Relaxed structures: IrAsTe

In IrAsTe, every As atom was replaced by P, Sb or Bi. Each began in the structure of IrAsTe, and the atoms and the lattice relaxed within its symmetry.

IrAsTe (Pmn21), relaxed in vdW-DF2 (VASP):
{"group": "Pmn2_1", "cell": {"a": 4.077, "b": 5.325, "c": 6.469}, "sites": [["As", "2a", 0, 0.0303, 0.3642], ["Ir", "2a", 0, 0.2286, 0.0003], ["Te", "2a", 0, 0.4554, 0.6193]]}

IrAsTe (Pmn21), relaxed in PBE0-1/3 (VASP):
{"group": "Pmn2_1", "cell": {"a": 3.915, "b": 4.999, "c": 6.155}, "sites": [["As", "2a", 0, 0.032, 0.3665], ["Ir", "2a", 0, 0.2327, 0.9994], ["Te", "2a", 0, 0.4545, 0.6179]]}

IrAsTe (Pmn21), relaxed in optB88-vdW (SIESTA):
{"group": "Pmn2_1", "cell": {"a": 3.987, "b": 5.181, "c": 6.311}, "sites": [["As", "2a", 0, 0.029, 0.3637], ["Ir", "2a", 0, 0.2272, 0.0007], ["Te", "2a", 0, 0.4551, 0.6194]]}

IrPTe (Pmn21), relaxed in PBEsol (VASP):
{"group": "Pmn2_1", "cell": {"a": 3.84, "b": 4.905, "c": 6.038}, "sites": [["Ir", "2a", 0, 0.2145, 0.0023], ["P", "2a", 0, 0.0322, 0.3655], ["Te", "2a", 0, 0.4523, 0.616]]}

IrPTe (Pmn21), relaxed in optB88-vdW (SIESTA):
{"group": "Pmn2_1", "cell": {"a": 3.866, "b": 5.081, "c": 6.153}, "sites": [["Ir", "2a", 0, 0.2075, 0.0034], ["P", "2a", 0, 0.0322, 0.3651], ["Te", "2a", 0, 0.4495, 0.6153]]}

IrSbTe (Pmn21), relaxed in PBE0-1/3 (VASP):
{"group": "Pmn2_1", "cell": {"a": 4.04, "b": 5.248, "c": 6.374}, "sites": [["Ir", "2a", 0, 0.2485, 0.9972], ["Sb", "2a", 0, 0.027, 0.3632], ["Te", "2a", 0, 0.4619, 0.6234]]}

IrSbTe (Pmn21), relaxed in optB88-vdW (SIESTA):
{"group": "Pmn2_1", "cell": {"a": 4.121, "b": 5.441, "c": 6.536}, "sites": [["Ir", "2a", 0, 0.2443, 0.9979], ["Sb", "2a", 0, 0.0259, 0.3614], ["Te", "2a", 0, 0.4615, 0.6245]]}

IrBiTe (Pmn21), relaxed in PBEsol (VASP):
{"group": "Pmn2_1", "cell": {"a": 4.111, "b": 5.411, "c": 6.515}, "sites": [["Bi", "2a", 0, 0.0217, 0.3588], ["Ir", "2a", 0, 0.265, 0.9961], ["Te", "2a", 0, 0.4655, 0.6288]]}

IrBiTe (Pmn21), relaxed in vdW-DF2 (VASP):
{"group": "Pmn2_1", "cell": {"a": 4.281, "b": 5.728, "c": 6.849}, "sites": [["Bi", "2a", 0, 0.023, 0.3592], ["Ir", "2a", 0, 0.2603, 0.996], ["Te", "2a", 0, 0.4625, 0.6287]]}

IrBiTe (Pmn21), relaxed in optB88-vdW (SIESTA):
{"group": "Pmn2_1", "cell": {"a": 4.178, "b": 5.58, "c": 6.654}, "sites": [["Bi", "2a", 0, 0.0233, 0.3593], ["Ir", "2a", 0, 0.2606, 0.9965], ["Te", "2a", 0, 0.4627, 0.628]]}

IrSbTe (Pmn21), held on the lattice of IrAsTe, relaxed in r2SCAN (VASP):
{"group": "Pmn2_1", "cell": {"a": 3.941, "b": 5.066, "c": 6.211}, "sites": [["Ir", "2a", 0, 0.2502, 0.997], ["Sb", "2a", 0, 0.0278, 0.3614], ["Te", "2a", 0, 0.462, 0.6254]]}

IrSbTe (Pmn21), held on the lattice of IrAsTe, relaxed in PBEsol (VASP):
{"group": "Pmn2_1", "cell": {"a": 3.932, "b": 5.025, "c": 6.182}, "sites": [["Ir", "2a", 0, 0.2511, 0.9971], ["Sb", "2a", 0, 0.0265, 0.3607], ["Te", "2a", 0, 0.4629, 0.626]]}

IrSbTe (Pmn21), held on the lattice of IrAsTe, relaxed in optB88-vdW (SIESTA):
{"group": "Pmn2_1", "cell": {"a": 3.985, "b": 5.184, "c": 6.312}, "sites": [["Ir", "2a", 0, 0.2476, 0.9977], ["Sb", "2a", 0, 0.0278, 0.361], ["Te", "2a", 0, 0.4602, 0.6251]]}
